Relaxed structures: Rb2PbSnF6

In Rb2PbSnF6, one F atom in 24 (next to 1 Sn) was replaced by O, S or Cl. All runs used one cell of 40 atoms, in which the atoms and the lattice relaxed.

Rb2PbSnF6 (R3), relaxed in PBEsol:
{"group": "R3", "cell": {"a": 6.807, "c": 15.101}, "sites": [["F", "9b", 0.0986, 0.3969, 0.8152], ["F", "9b", 0.1176, 0.7177, 0.3231], ["Pb", "3a", 0, 0, 0.2448], ["Rb", "3a", 0, 0, 0.4995], ["Rb", "3a", 0, 0, 0.9992], ["Sn", "3a", 0, 0, 0.746]]}

Rb2PbSnF6 (R3), relaxed in r2SCAN:
{"group": "R3", "cell": {"a": 6.892, "c": 14.987}, "sites": [["F", "9b", 0.0979, 0.4096, 0.8148], ["F", "9b", 0.1211, 0.7115, 0.3249], ["Pb", "3a", 0, 0, 0.2444], ["Rb", "3a", 0, 0, 0.4973], ["Rb", "3a", 0, 0, 0.9969], ["Sn", "3a", 0, 0, 0.7466]]}

Rb2PbSnF6 (R3), relaxed in HSE06:
{"group": "R3", "cell": {"a": 6.993, "c": 15.431}, "sites": [["F", "9b", 0.0965, 0.4145, 0.8163], ["F", "9b", 0.1184, 0.7036, 0.3248], ["Pb", "3a", 0, 0, 0.2404], ["Rb", "3a", 0, 0, 0.4992], ["Rb", "3a", 0, 0, 0.9993], ["Sn", "3a", 0, 0, 0.742]]}

O substituting for F (next to 1 Sn) in Rb2PbSnF6 (R3), 1 in 24, relaxed in PBEsol:
40
Lattice="-0.0242 -7.7626 -5.0721 -6.5738 3.8227 -5.0166 6.7567 3.9563 -5.155" pbc="T T T"
F -0.845 -1.426 -13.201
F 1.774 0.032 -13.144
Pb 0.044 0.037 -11.74
F 3.935 -3.335 -10.428
F 4.43 -0.508 -10.405
F -1.472 4.082 -10.432
F -2.63 -3.585 -10.285
F 1.704 -1.467 -10.296
F 1.352 4.967 -10.264
F -4.783 -1.612 -10.231
F -2.044 -0.781 -10.117
F 0.613 2.204 -10.127
Rb 3.403 2.157 -10.132
Sn 3.46 -1.795 -9.018
Sn 0.068 3.872 -8.914
Sn -3.178 -2.051 -8.836
F 5.806 -2.221 -8.211
F -0.9 -2.65 -7.979
F -1.601 2.22 -7.983
F 2.956 0.506 -7.894
F 1.799 -3.658 -7.757
Rb 0.124 -0.002 -7.835
F -3.771 0.175 -7.825
F 2.265 3.334 -7.753
Pb 0.068 -3.929 -6.365
Pb -3.164 1.848 -6.339
Pb 3.506 2.052 -6.347
F 0.466 -1.654 -5.327
Rb 3.301 -2.012 -5.123
O -1.709 0.666 -5.13
F 1.352 1.234 -5.139
Rb 0.219 3.889 -5.099
Sn -0.11 0.073 -4.048
F 1.567 -0.622 -2.766
F -1.465 -1.314 -2.631
Rb -3.192 1.834 -2.591
F -0.274 1.857 -2.637
Rb 0.067 -3.699 -2.524
Rb 3.198 1.761 -2.524
Rb 0.067 -0.028 -0.207

O substituting for F (next to 1 Sn) in Rb2PbSnF6 (R3), 1 in 24, relaxed in HSE06:
40
Lattice="-0.0278 -7.7454 -5.0359 -6.705 3.9195 -5.146 7.0473 4.1484 -5.4222" pbc="T T T"
F -0.953 -0.998 -13.632
F -0.273 1.903 -13.602
F 1.869 -0.043 -13.511
Pb 0.162 0.265 -12.199
F -1.348 4.213 -10.725
F 4.192 -3.057 -10.644
F 1.421 5.078 -10.619
F -2.564 -3.324 -10.491
F 4.668 -0.278 -10.528
Rb 0.316 -3.617 -10.414
F -4.732 -1.408 -10.416
F 1.987 -1.265 -10.298
Rb -3.274 1.997 -10.295
Rb 3.56 2.376 -10.344
F 0.722 2.362 -10.242
F -2.019 -0.593 -10.142
Sn 0.162 4.107 -9.256
Sn 3.741 -1.583 -9.193
Sn -3.187 -1.886 -9.025
Rb 0.247 0.172 -8.157
F -0.822 -2.546 -8.129
F 3.111 0.715 -8.087
F -3.823 0.357 -7.974
F -1.613 2.376 -8.029
F 5.394 2.775 -7.862
F 2.464 3.546 -7.881
F 1.869 -3.556 -7.847
Pb 0.13 -3.788 -6.542
Pb 3.675 2.235 -6.533
Pb -3.134 1.934 -6.447
F 0.537 -1.506 -5.509
O -1.777 0.685 -5.253
F 1.2 1.346 -5.345
Sn -0.1 0.192 -4.258
F 1.564 -0.422 -3.02
F -0.239 1.924 -2.862
Rb 3.335 1.834 -2.666
Rb 0.077 -3.594 -2.59
Rb -3.182 1.81 -2.599
Rb 0.095 -0.015 -0.31

S substituting for F (next to 1 Sn) in Rb2PbSnF6 (R3), 1 in 24, relaxed in PBEsol:
40
Lattice="0.0619 -7.5588 -5.1285 -7.153 4.0229 -5.4173 6.689 3.6859 -5.07" pbc="T T T"
F 1.455 0.245 -13.409
F -1.337 1.305 -13.27
Pb -0.298 -0.131 -11.966
F -1.892 4.022 -10.946
F -3.262 -3.184 -10.675
F -2.503 -0.461 -10.628
F 0.139 1.658 -10.628
F 0.723 4.893 -10.646
F -5.295 -1.213 -10.455
F 4.336 -0.453 -10.465
F 3.857 -3.329 -10.435
F 1.658 -1.406 -10.213
Rb 2.856 2.018 -10.139
Sn -0.638 3.847 -9.289
Sn -3.645 -1.673 -9.208
Sn 3.37 -1.774 -9.031
F -1.283 5.82 -8.742
F -2.756 3.272 -8.489
F -4.322 0.592 -8.401
F -1.1 -2.757 -8.118
Rb -0.102 -0.1 -8.118
Rb -7.019 0.233 -8.081
F 1.755 -3.398 -7.888
F 2.598 0.389 -7.88
Rb -3.316 -5.459 -7.798
Rb 3.256 -5.749 -7.609
F 2.098 3.265 -7.571
Pb -3.947 2.221 -6.793
Pb -0.013 -3.764 -6.475
Pb 3.416 1.931 -6.395
S -1.894 0.986 -5.533
F 0.541 -1.581 -5.408
Rb 3.334 -2.023 -5.318
Rb 0.061 3.729 -5.242
F 1.544 1.312 -4.852
Sn -0.098 0.052 -4.04
F -1.484 -1.336 -2.919
F 1.36 -0.652 -2.628
F -0.393 1.696 -2.502
Rb 0.046 0.013 -0.091

S substituting for F (next to 1 Sn) in Rb2PbSnF6 (R3), 1 in 24, relaxed in r2SCAN:
40
Lattice="0.118 -7.5592 -5.1607 -7.3303 4.0193 -5.3696 6.7607 3.5618 -4.9908" pbc="T T T"
F 1.339 -0.09 -13.417
F -1.384 1.002 -13.254
Pb -0.329 -0.364 -11.926
F -2.001 3.769 -10.866
F 0.2 1.498 -10.822
F -3.29 -3.084 -10.618
F 0.568 4.673 -10.484
F 4.338 -0.483 -10.416
F 3.856 -3.337 -10.325
F -5.31 -1.177 -10.334
F -2.547 -0.419 -10.347
F 1.753 -1.413 -10.062
Rb 2.805 1.978 -10.077
Sn -0.826 3.68 -9.182
Sn -3.699 -1.683 -9.096
Sn 3.47 -1.776 -8.945
F -1.454 5.627 -8.76
F -3.003 3.306 -8.411
F -4.406 0.579 -8.232
F -1.064 -2.892 -8.117
Rb -0.121 -0.171 -8.123
Rb -7.104 0.071 -8.001
Rb -3.282 -5.371 -7.832
F 1.77 -3.393 -7.795
F 2.588 0.385 -7.779
Rb 3.336 -5.709 -7.613
F 2.193 3.209 -7.441
Pb -4.092 2.243 -6.679
Pb -0.01 -3.824 -6.44
Pb 3.486 1.841 -6.303
F 0.461 -1.629 -5.469
S -1.921 1.029 -5.538
Rb 3.249 -2.08 -5.25
Rb 0.193 3.681 -5.193
F 1.573 1.228 -4.825
Sn -0.125 0.016 -4.066
F -1.474 -1.313 -2.916
F 1.321 -0.736 -2.717
F -0.329 1.613 -2.531
Rb 0.065 -0.038 -0.159

S substituting for F (next to 1 Sn) in Rb2PbSnF6 (R3), 1 in 24, relaxed in HSE06:
40
Lattice="0.0637 -7.6918 -5.2055 -7.3607 4.1161 -5.5317 6.8181 3.7325 -5.1199" pbc="T T T"
F 1.387 -0.009 -13.589
F -1.237 1.335 -13.493
Pb -0.349 -0.17 -12.199
F -2.005 3.963 -11.143
F -3.421 -3.123 -10.859
F 0.273 1.479 -10.856
F 0.551 4.981 -10.83
F -2.716 -0.42 -10.713
F -5.463 -1.207 -10.557
F 4.327 -0.507 -10.624
F 3.936 -3.355 -10.53
F 1.721 -1.526 -10.277
Rb 2.916 2.055 -10.346
Sn -0.788 3.976 -9.486
Sn -3.79 -1.657 -9.395
Sn 3.46 -1.804 -9.183
F -1.51 5.885 -9.062
F -2.927 3.351 -8.599
F -4.465 0.673 -8.476
Rb -0.074 -0.027 -8.287
F -1.01 -2.755 -8.243
F 2.671 0.498 -8.014
Rb -3.396 -5.584 -7.934
F 1.797 -3.494 -7.86
F 2.141 3.323 -7.566
Pb -4.054 2.284 -6.9
Pb -0.03 -3.823 -6.604
Pb 3.47 1.956 -6.495
S -1.947 1.033 -5.657
Rb 3.304 -2.054 -5.345
F 0.446 -1.625 -5.326
Rb 0.098 3.771 -5.318
F 1.53 1.237 -4.968
Sn -0.138 0.083 -4.113
F -1.533 -1.214 -2.917
Rb 0.154 -3.81 -2.728
F 1.289 -0.582 -2.723
F -0.355 1.801 -2.611
Rb 3.198 1.812 -2.528
Rb 0.075 0.02 -0.119

Cl substituting for F (next to 1 Sn) in Rb2PbSnF6 (R3), 1 in 24, relaxed in PBEsol:
40
Lattice="-0.1045 -7.6339 -4.9378 -7.0265 3.9877 -5.3415 6.8801 4.0256 -5.1195" pbc="T T T"
Rb -0.292 0.387 -15.291
F -0.833 -1.335 -13.147
F 1.562 0.523 -13.032
F -1.311 1.542 -12.903
Rb -0.213 4.074 -12.862
Pb -0.115 0.209 -11.575
F 0.421 2.471 -10.542
F -1.738 4.461 -10.473
F 0.939 5.345 -10.54
F -3.078 -3.175 -10.449
F -5.307 -1.41 -10.415
F -2.51 -0.422 -10.404
F 3.905 -3.383 -10.283
F 1.681 -1.447 -10.257
F 4.432 -0.529 -10.296
Rb 3.218 2.009 -10.206
Rb -0.271 -3.687 -10.031
Sn -0.124 4.117 -9.151
Sn -3.679 -1.625 -9.078
Sn 3.298 -1.733 -8.936
F -4.492 0.734 -8.382
F -1.995 2.401 -8.172
F 2.576 0.419 -8
F 5.047 2.127 -7.957
F 2.32 3.42 -7.877
F 1.579 -3.373 -7.763
F -0.588 -5.379 -7.687
F -1.266 -2.407 -7.729
Rb -0.151 0.198 -7.743
Rb 3.463 -5.383 -7.511
Pb -3.827 2.341 -6.893
Pb 3.375 2.038 -6.499
Pb -0.09 -3.653 -6.287
F 0.673 -1.311 -5.43
Cl -2.148 0.735 -5.335
F 0.978 1.447 -5.252
Rb 3.537 -1.778 -5.243
Sn 0.227 0.088 -3.856
F 2.38 -0.089 -3.29
Rb -3.398 1.925 -2.609

Cl substituting for F (next to 1 Sn) in Rb2PbSnF6 (R3), 1 in 24, relaxed in HSE06:
40
Lattice="-0.1062 -7.9302 -5.0257 -7.0617 4.1239 -5.4095 7.0948 4.2668 -5.3442" pbc="T T T"
Rb -0.084 0.437 -15.597
F -0.722 -1.188 -13.37
Rb -3.464 -1.515 -13.173
F 1.736 0.508 -13.231
F -1.034 1.692 -13.209
Rb -0.024 4.277 -13.179
Pb 0.025 0.288 -11.875
F 0.621 2.777 -10.762
F 1.026 5.611 -10.755
F -2.594 -0.429 -10.661
F -1.596 4.599 -10.711
F -2.964 -3.197 -10.649
F -5.281 -1.585 -10.618
F 4.486 -0.513 -10.572
F 4.116 -3.325 -10.474
F 1.822 -1.575 -10.526
Rb 3.421 2.139 -10.527
Rb -0.151 -3.814 -10.244
Sn -3.626 -1.688 -9.362
Sn 0.036 4.331 -9.444
Sn 3.452 -1.744 -9.252
F -4.56 0.892 -8.52
F -2.002 2.397 -8.357
F 2.618 0.689 -8.217
F 5.203 2.144 -8.203
F 2.612 3.648 -8.169
F -0.666 -5.383 -7.851
F 1.705 -3.619 -7.852
F -1.028 -2.43 -7.94
Rb -0.089 0.233 -7.905
Pb -3.78 2.396 -7.084
Pb 3.517 2.184 -6.811
Pb -0.018 -3.767 -6.496
F 0.772 -1.23 -5.537
Cl -2.21 0.709 -5.513
Rb 3.644 -1.826 -5.428
F 1.029 1.527 -5.344
Sn 0.358 0.121 -4.01
F 2.441 -0.086 -3.461
Rb -3.396 1.956 -2.669
